Tetragonal FeMn2As2O9 from first principles

The starting structure is that of Zn2VP2O9 (I4cm), with V replaced by Fe, P replaced by As, and Zn replaced by Mn.

Method
VASP relaxed the atoms and the lattice in PBE+U, with PBE PAW potentials (O, Mn_pv, Fe_pv, As), a 520 eV cutoff, Gaussian smearing of 0.05 eV, U = 3.9 eV on Mn d, U = 5.3 eV on Fe d and 4×4×4 k-points along the computed cell's own vectors. r2SCAN was run once at that geometry, with no U, from the same starting spins. The spins are collinear and spin–orbit coupling is left out, so no moment has an orbital part. An atom's moment is the part within a sphere round it, so the atoms' moments needn't add up to the cell's. In a test, such moments on V to Ni lay typically 0.2 to 0.4 μB from measured ordered moments. In a test, a search of spin orders like the one below ended with antiparallel spins for three in four known antiferromagnets, and with parallel ones for seven in eight ferromagnets.

Computing times, on virtual CPUs of a shared server
Method | k-points | Work | Runs | Total CPU time
PBE+U (VASP) | 4×4×4 | 1 cell of 28 atoms, relaxed | 9 | 9.1 h
r2SCAN (VASP) | 4×4×4 | 1 cell of 28 atoms, fixed geometry | 1 | 93 min
A total includes any relaxation, mostly from another method's geometry, and further runs for band edges, spin states, other properties or references, whose cells and meshes can differ.

A machine-learned potential finds that the relaxed structure, once disturbed, distorts and gains about 24 meV per atom or more. In a metal, r2SCAN tends to overstate moments. The PBE+U formation energy is against the pure elements, each relaxed by the same method but with no U on Mn or Fe. It includes the fitted corrections of Wang et al. (2021) that the Materials Project uses: −0.687 eV for each O, −1.668 eV for each Mn and −2.256 eV for each Fe. In a test on known compounds, such values lay typically 0.05 eV per atom from measured enthalpies, and over 0.18 in one case of ten. It doesn't show whether the crystal is stable against other compounds.

Structure
The crystal is tetragonal (I4cm). Its 28-atom cell in POSCAR format:
FeMn2As2O9
1.0
-4.6965 4.6965 4.9887
4.6965 -4.6965 4.9887
4.6965 4.6965 -4.9887
O Mn Fe As
18 4 2 4
Direct
0.0568 0.0568 0
0.6633 0.1633 0.2997
0.7179 0.6691 0.6981
0.5197 0.4709 0.3019
0.4709 0.1691 0.9512
0.5568 0.5568 0
0.1691 0.2179 0.6981
0.6822 0.895 0.5
0.1633 0.8636 0.5
0.9709 0.0197 0.3019
0.895 0.395 0.2128
0.0197 0.7179 0.0488
0.2179 0.5197 0.0488
0.8636 0.3636 0.7003
0.6691 0.9709 0.9512
0.3636 0.6633 0.5
0.395 0.1822 0.5
0.1822 0.6822 0.7872
0.8592 0.1159 0.5
0.1159 0.6159 0.2567
0.3592 0.8592 0.7433
0.6159 0.3592 0.5
0.3892 0.3892 0
0.8892 0.8892 0
0.0777 0.5777 0.8855
0.5777 0.6923 0.5
0.1923 0.0777 0.5
0.6923 0.1923 0.1145

Spin moments in μB, in the same order of atoms:
PBE+U: 0.21 0.02 0.03 0.03 0.03 0.21 0.03 0.02 0.02 0.03 0.02 0.03 0.03 0.02 0.03 0.02 0.02 0.02 4.54 4.54 4.54 4.54 3.82 3.82 0.04 0.04 0.04 0.04
r2SCAN: 0.42 0.05 0.06 0.06 0.06 0.42 0.06 0.04 0.05 0.06 0.04 0.06 0.06 0.05 0.06 0.05 0.04 0.04 4.43 4.43 4.43 4.43 3.50 3.50 0.04 0.04 0.04 0.04

Results
Net spin moment of the 28-atom cell: PBE+U gives 28.00 μB, r2SCAN gives 28.00 μB
Formation energy: PBE+U gives −1.680 eV/atom
Volume: PBE+U gives 15.72 Å³ per atom

In PBE+U the state given has parallel spins, and no gap or one of under 0.1 eV. Its spins started with sizes of 5 μB on Mn and 5 μB on Fe. The crystal was first relaxed from a start with parallel spins, and two other patterns of signs were then tried at that geometry. The first state is the one given. The nearest other had antiparallel spins that cancel, and lay 16 meV per atom of Fe or Mn above it. An order that wasn't tried may lie lower. The relaxation kept the symmetry of the atoms and their starting spins. Any distortions of under 0.02 Å were then averaged out.